Relaxed structures: Mg4RhAg

In Mg4RhAg, one Ag atom in 4 was replaced by Li, Cu or Zn. All runs used one cell of 24 atoms, in which the atoms and the lattice relaxed.

Mg4RhAg (P4/mmm), relaxed in r2SCAN (VASP):
{"group": "P4/mmm", "cell": {"a": 3.245, "c": 10.2}, "sites": [["Ag", "1d", 0.5, 0.5, 0.5], ["Mg", "2g", 0, 0, 0.3385], ["Mg", "2h", 0.5, 0.5, 0.137], ["Rh", "1a", 0, 0, 0]]}

Mg4RhAg (P4/mmm), relaxed in PBEsol (VASP):
{"group": "P4/mmm", "cell": {"a": 3.235, "c": 10.198}, "sites": [["Ag", "1d", 0.5, 0.5, 0.5], ["Mg", "2g", 0, 0, 0.3394], ["Mg", "2h", 0.5, 0.5, 0.1372], ["Rh", "1a", 0, 0, 0]]}

Li substituting for Ag in Mg4RhAg (P4/mmm), 1 in 4, relaxed in r2SCAN (VASP):
{"group": "I4/mmm", "cell": {"a": 6.482, "c": 20.523}, "sites": [["Ag", "2a", 0, 0, 0], ["Ag", "4c", 0, 0.5, 0], ["Li", "2b", 0, 0, 0.5], ["Mg", "4e", 0, 0, 0.1823], ["Mg", "4e", 0, 0, 0.3188], ["Mg", "8g", 0, 0.5, 0.1818], ["Mg", "16m", 0.2488, 0.2488, 0.0811], ["Rh", "8f", 0.25, 0.25, 0.25]]}

Li substituting for Ag in Mg4RhAg (P4/mmm), 1 in 4, relaxed in PBEsol (VASP):
{"group": "I4/mmm", "cell": {"a": 6.463, "c": 20.53}, "sites": [["Ag", "2a", 0, 0, 0], ["Ag", "4c", 0, 0.5, 0], ["Li", "2b", 0, 0, 0.5], ["Mg", "4e", 0, 0, 0.1823], ["Mg", "4e", 0, 0, 0.3189], ["Mg", "8g", 0, 0.5, 0.1818], ["Mg", "16m", 0.2488, 0.2488, 0.0807], ["Rh", "8f", 0.25, 0.25, 0.25]]}

Cu substituting for Ag in Mg4RhAg (P4/mmm), 1 in 4, relaxed in r2SCAN (VASP):
{"group": "I4/mmm", "cell": {"a": 6.463, "c": 20.336}, "sites": [["Ag", "2a", 0, 0, 0], ["Ag", "4c", 0, 0.5, 0], ["Cu", "2b", 0, 0, 0.5], ["Mg", "4e", 0, 0, 0.18], ["Mg", "4e", 0, 0, 0.3181], ["Mg", "8g", 0, 0.5, 0.181], ["Mg", "16m", 0.2454, 0.2454, 0.421], ["Rh", "8f", 0.25, 0.25, 0.25]]}

Cu substituting for Ag in Mg4RhAg (P4/mmm), 1 in 4, relaxed in PBEsol (VASP):
{"group": "I4/mmm", "cell": {"a": 6.444, "c": 20.351}, "sites": [["Ag", "2a", 0, 0, 0], ["Ag", "4c", 0, 0.5, 0], ["Cu", "2b", 0, 0, 0.5], ["Mg", "4e", 0, 0, 0.18], ["Mg", "4e", 0, 0, 0.3182], ["Mg", "8g", 0, 0.5, 0.181], ["Mg", "16m", 0.2455, 0.2455, 0.4213], ["Rh", "8f", 0.25, 0.25, 0.25]]}

Zn substituting for Ag in Mg4RhAg (P4/mmm), 1 in 4, relaxed in r2SCAN (VASP):
{"group": "I4/mmm", "cell": {"a": 6.491, "c": 20.294}, "sites": [["Ag", "2a", 0, 0, 0], ["Ag", "4c", 0, 0.5, 0], ["Mg", "4e", 0, 0, 0.1814], ["Mg", "4e", 0, 0, 0.3183], ["Mg", "8g", 0, 0.5, 0.1814], ["Mg", "16m", 0.2496, 0.2496, 0.0812], ["Rh", "8f", 0.25, 0.25, 0.25], ["Zn", "2b", 0, 0, 0.5]]}

Zn substituting for Ag in Mg4RhAg (P4/mmm), 1 in 4, relaxed in PBEsol (VASP):
{"group": "I4/mmm", "cell": {"a": 6.474, "c": 20.29}, "sites": [["Ag", "2a", 0, 0, 0], ["Ag", "4c", 0, 0.5, 0], ["Mg", "4e", 0, 0, 0.1813], ["Mg", "4e", 0, 0, 0.3185], ["Mg", "8g", 0, 0.5, 0.1813], ["Mg", "16m", 0.2495, 0.2495, 0.0808], ["Rh", "8f", 0.25, 0.25, 0.25], ["Zn", "2b", 0, 0, 0.5]]}
